Relaxed structures: Pt9Sn2Sb

One point defect at a time was put into Pt9Sn2Sb: Sn interstitial; N interstitial. The perfect cell has 24 atoms. Its lattice was held, and the atoms relaxed.

Pt9Sn2Sb (P4/mmm), relaxed in r2SCAN:
{"group": "P4/mmm", "cell": {"a": 4.037, "c": 12.085}, "sites": [["Pt", "1a", 0, 0, 0], ["Pt", "2e", 0, 0.5, 0.5], ["Pt", "2g", 0, 0, 0.3329], ["Pt", "4i", 0, 0.5, 0.1673], ["Sb", "1c", 0.5, 0.5, 0], ["Sn", "2h", 0.5, 0.5, 0.3355]]}

A neutral Sn interstitial in Pt9Sn2Sb (P4/mmm), 24-atom cell, relaxed in r2SCAN:
{"group": "I4mm", "cell": {"a": 5.709, "c": 24.169}, "sites": [["Pt", "4b", 0, 0.5, 0.1677], ["Pt", "4b", 0, 0.5, 0.3259], ["Pt", "4b", 0, 0.5, 0.4948], ["Pt", "8c", 0.2275, 0.2275, 0.0884], ["Pt", "8c", 0.2283, 0.2283, 0.9042], ["Pt", "8c", 0.2489, 0.2489, 0.2471], ["Sb", "2a", 0, 0, 0.5473], ["Sb", "2a", 0, 0, 0.9963], ["Sn", "2a", 0, 0, 0.1732], ["Sn", "2a", 0, 0, 0.3254], ["Sn", "2a", 0, 0, 0.4479], ["Sn", "2a", 0, 0, 0.6704], ["Sn", "2a", 0, 0, 0.82]]}

A neutral Sn interstitial in Pt9Sn2Sb (P4/mmm), 24-atom cell, relaxed in PBEsol:
{"group": "I4mm", "cell": {"a": 5.684, "c": 24.039}, "sites": [["Pt", "4b", 0, 0.5, 0.1675], ["Pt", "4b", 0, 0.5, 0.3258], ["Pt", "4b", 0, 0.5, 0.4955], ["Pt", "8c", 0.2273, 0.2273, 0.0884], ["Pt", "8c", 0.2282, 0.2282, 0.9042], ["Pt", "8c", 0.249, 0.249, 0.247], ["Sb", "2a", 0, 0, 0.5471], ["Sb", "2a", 0, 0, 0.996], ["Sn", "2a", 0, 0, 0.1731], ["Sn", "2a", 0, 0, 0.3255], ["Sn", "2a", 0, 0, 0.4481], ["Sn", "2a", 0, 0, 0.6701], ["Sn", "2a", 0, 0, 0.8201]]}

A neutral N interstitial in Pt9Sn2Sb (P4/mmm), 24-atom cell, relaxed in r2SCAN:
{"group": "I4mm", "cell": {"a": 5.709, "c": 24.169}, "sites": [["N", "2a", 0, 0, 0.4305], ["Pt", "4b", 0, 0.5, 0.1665], ["Pt", "4b", 0, 0.5, 0.3305], ["Pt", "4b", 0, 0.5, 0.4999], ["Pt", "8c", 0.2394, 0.2394, 0.9137], ["Pt", "8c", 0.2448, 0.2448, 0.0855], ["Pt", "8c", 0.2466, 0.2466, 0.7477], ["Sb", "2a", 0, 0, 0.5164], ["Sb", "2a", 0, 0, 0.9985], ["Sn", "2a", 0, 0, 0.1692], ["Sn", "2a", 0, 0, 0.3245], ["Sn", "2a", 0, 0, 0.6657], ["Sn", "2a", 0, 0, 0.8302]]}

A neutral N interstitial in Pt9Sn2Sb (P4/mmm), 24-atom cell, relaxed in PBEsol:
{"group": "I4mm", "cell": {"a": 5.684, "c": 24.039}, "sites": [["N", "2a", 0, 0, 0.4292], ["Pt", "4b", 0, 0.5, 0.1665], ["Pt", "4b", 0, 0.5, 0.3306], ["Pt", "4b", 0, 0.5, 0.4999], ["Pt", "8c", 0.2394, 0.2394, 0.9139], ["Pt", "8c", 0.2451, 0.2451, 0.0855], ["Pt", "8c", 0.2467, 0.2467, 0.7478], ["Sb", "2a", 0, 0, 0.5156], ["Sb", "2a", 0, 0, 0.9992], ["Sn", "2a", 0, 0, 0.169], ["Sn", "2a", 0, 0, 0.3247], ["Sn", "2a", 0, 0, 0.6656], ["Sn", "2a", 0, 0, 0.8301]]}
